WIr5 (Cmmm)

The starting structure is a calculated one from the Alexandria database (agm001193576).

Our DFT code relaxed the cell in r2SCAN, with our DFT code's soft PAW datasets, plane waves to 500 eV, Gaussian smearing of 0.1 eV. A copy was also relaxed with the hybrid HSE06 (our DFT code), PBEsol (our DFT code) and the machine-learned potential PET-OMAD-S.

Computing times, on virtual CPUs of a shared AMD EPYC server
Method | k-points | One run
r2SCAN (our DFT code) | 10×10×9 | 64 s on 1 CPU
PBEsol (our DFT code) | 10×10×9 | 41 s on 1 CPU
OFR2 (VASP) | 10×10×9 | not given
r2SCAN+SOC (our DFT code) | 10×10×9 | 1.8 min on 2 CPUs
HSE06 (our DFT code) | 8×8×7 | 38 s on 6 CPUs
PET-OMAD-S | n/a | under 1 s on 1 CPU
One run is the wall time to compute the 6-atom cell from scratch, at fixed geometry with those k-points, plus any analysis of its bands, orbitals and charges, which differs between methods.

HSE06 tends to make a metal's bands too wide and its moments too large, so a GGA is often nearer to measurement. The density of states is a broadened average over interpolated bands, and can be 20% or more from the value at the Fermi level itself.

Orthorhombic, Cmmm (No. 65), with a = 3.867 Å, b = 11.528 Å, c = 3.884 Å
W 2a (0, 0, 0)
Ir 2c (0, 1/2, 1/2), 4i (0, 0.3402, 0), 4j (0, 0.1657, 1/2)

Property | Method and value
Formation energy (eV/atom) | r2SCAN gives −0.230, HSE06 gives −0.287, PBEsol gives −0.221, PET-OMAD-S gives −0.215
Volume per atom (Å³) | r2SCAN gives 14.43, HSE06 gives 14.24, PBEsol gives 14.27, PET-OMAD-S gives 14.26
Bulk modulus (GPa) | HSE06 gives 387, PBEsol gives 376, PET-OMAD-S gives 343
Density of states at E_F (states/eV per atom) | r2SCAN gives 0.61, HSE06 gives 0.44, PBEsol gives 0.65
Shear modulus (GPa) | HSE06 gives 243, PBEsol gives 231, PET-OMAD-S gives 215
Debye temperature from elasticity (K) | HSE06 gives 450, PBEsol gives 439, PET-OMAD-S gives 423
Highest phonon at Γ (cm⁻¹) | r2SCAN gives 214, HSE06 gives 225, PBEsol gives 213, PET-OMAD-S gives 209

It has no band gap in r2SCAN, and the states at the Fermi level are mainly Ir d. It has none in HSE06 either.

At 0 K, r2SCAN finds no imaginary vibration at the zone centre.